Cubic La2InGe from first principles

La2InGe was modelled from La2InGa (Fm-3m) by replacing Ga by Ge.

Method
The geometry is from r2SCAN (our DFT code, 500 eV cutoff) under symmetry constraints. Values from PBEsol (our DFT code) follow a separate relaxation.

Computing times, on virtual CPUs of a shared AMD EPYC server
Method | k-points | One run
r2SCAN (our DFT code) | 8×8×8 | 22 s on 1 CPU
r2SCAN (VASP) | 8×8×8 | not given
PBEsol (our DFT code) | 8×8×8 | 9.3 s on 1 CPU
rMS-RPBEl (VASP) | 8×8×8 | not given
HSE06 (our DFT code) | 7×7×7 | 30 s on 4 CPUs
N12-SX (VASP) | 6×6×6 | not given
One run is the wall time to compute the 4-atom cell from scratch, at fixed geometry with those k-points, plus any analysis of its bands, orbitals and charges, which differs between methods. N12-SX (VASP) takes its exact exchange from every second k-point along each axis.

A machine-learned potential finds that this structure, once disturbed, distorts and gains at least 64 meV per atom. The plasma energy is the unscreened one, from the bands' slopes on the Fermi surface, which was sampled on a fine grid of its own, and not on the k-mesh. It is not the plasmon's energy, which is shifted by transitions between bands. Among metals that have been measured, Drude fits to optical data mostly come within 10% of such values for simple and noble metals. They are up to about 40% lower for transition metals and their compounds, and lower still for strongly correlated ones. The product ρλ of resistivity and mean free path follows from the Fermi surface alone, which was sampled on a fine grid of its own, and not on the k-mesh. It assumes one mean free path λ for all electrons, and gives neither ρ nor λ by itself. The smaller it is, the less resistivity a thin film's or wire's surfaces add. As a guide to real films it is rough: among metals that have been measured, fits to resistivity against thickness match it for some, and are larger for most, at times tenfold.

Properties
Property | Method and value
Formation energy (eV/atom) | r2SCAN gives −0.623, PBEsol gives −0.558
Volume per atom (Å³) | r2SCAN gives 28.78, PBEsol gives 27.39
Drude plasma energy (mean over directions), in eV | r2SCAN gives 4.17, PBEsol gives 4.24
Resistivity times mean free path, ρλ (mean over directions), in 10⁻¹⁶ Ω m² | r2SCAN gives 18.3, PBEsol gives 15.6

It has no band gap in r2SCAN. It has none in HSE06 or N12-SX either. MS2 in the program GPAW has no result, as it didn't converge within the allowed steps.

Stability
At 0 K, PBEsol finds it unstable against strain.

Structure
The crystal is cubic (Fm-3m). Its primitive cell in extended XYZ format, in Å:
4
Lattice="0 3.8612 3.8612 3.8612 0 3.8612 3.8612 3.8612 0" pbc="T T T"
Ge 3.861 3.861 3.861
In 0 0 0
La 1.931 1.931 1.931
La 5.792 5.792 5.792